Crystal record: VW3S7Te (P3m1)

This crystal was modelled from NbW3S7Te (P3m1; itself made from WS2 by substitution) by replacing Nb by Mo, then replacing Mo by V.

Our DFT code relaxed the cell in r2SCAN+D3(BJ), with our DFT code's soft PAW datasets, plane waves to 500 eV, Gaussian smearing of 0.1 eV. A copy was also relaxed with the hybrid HSE06+D3(BJ) (our DFT code).

Computing times, on virtual CPUs of a shared AMD EPYC server
Method | k-points | One run
r2SCAN+D3(BJ) (our DFT code) | 11×11×1 | 96 s on 1 CPU
TASK (VASP) | 11×11×1 | not given
r2SCAN (VASP) | 11×11×1 | not given
HISS (our DFT code) | 6×6×1 | 2.4 min on 2 CPUs
HSE06+D3(BJ) (our DFT code) | 10×10×1 | 1.8 min on 6 CPUs
PBEsol+DMFT (w2dynamics) | 12×12×2 | not given
One run is the wall time to compute the 12-atom cell from scratch, at fixed geometry with those k-points, plus any analysis of its bands, orbitals and charges, which differs between methods. DMFT's k-points and times are for primitive cells, which can have fewer atoms, and one run covers its bands and all the iterations of its loop.

r2SCAN+D3(BJ) tends to overstate a metal's moments. The formation energy's elemental references include the S8 molecule. HSE06+D3(BJ) (our DFT code): In tests on layered crystals, this functional made a layer's own lattice about 1% too small, and put the layers about 3% too close. HSE06+D3(BJ) tends to make a metal's bands too wide and its moments too large, so a GGA is often nearer to measurement. Bulk VW3S7Te was computed with parallel spins. At its relaxed geometry under rVV10, the lower of two antiparallel starts ends within 15 meV per magnetic atom, so the true order is left open.

Property | r2SCAN+D3(BJ) | HSE06+D3(BJ)
Formation energy (eV/atom) | −0.878 | −0.904
Spin moment per atom (μB) | 0.08 | 0.08
Volume per atom (Å³) | 18.64 | 17.35
Bulk modulus (GPa) | 57 | n/a

It has no band gap in r2SCAN+D3(BJ), and the states at the Fermi level are mainly V d. It has none in HSE06+D3(BJ) either. Dynamical mean-field theory (PBEsol+DMFT in w2dynamics; U = 4.9 eV and J = 0.64 eV on V d; a static U of 3 eV on S p and 2 eV on Te p) describes the paramagnet at 600 K. Such results depend on U and J, and some true Mott insulators stay metals. The paramagnet is a metal whose quasiparticles are damped, so its mass enhancement is rough. It has a mass enhancement of 1.5 and no large unscreened d moment.

At 0 K, rVV10 in our DFT code finds no imaginary vibration at the zone centre.

data_VW3S7Te
_symmetry_space_group_name_H-M 'P3m1'
_symmetry_Int_Tables_number 156
_cell_length_a 3.211
_cell_length_b 3.211
_cell_length_c 25.038
_cell_angle_alpha 90
_cell_angle_beta 90
_cell_angle_gamma 120
loop_
_atom_site_label
_atom_site_fract_x
_atom_site_fract_y
_atom_site_fract_z
S1 0.3333 0.6667 0.317
S2 0.6667 0.3333 0.0708
S3 0.3333 0.6667 0.4405
S4 0.6667 0.3333 0.1943
S5 0.3333 0.6667 0.8007
S6 0.6667 0.3333 0.563
S7 0.6667 0.3333 0.6801
V1 0.3333 0.6667 0.6217
Te1 0.3333 0.6667 0.9394
W1 0.3333 0.6667 0.1325
W2 0.6667 0.3333 0.3787
W3 0.6667 0.3333 0.8612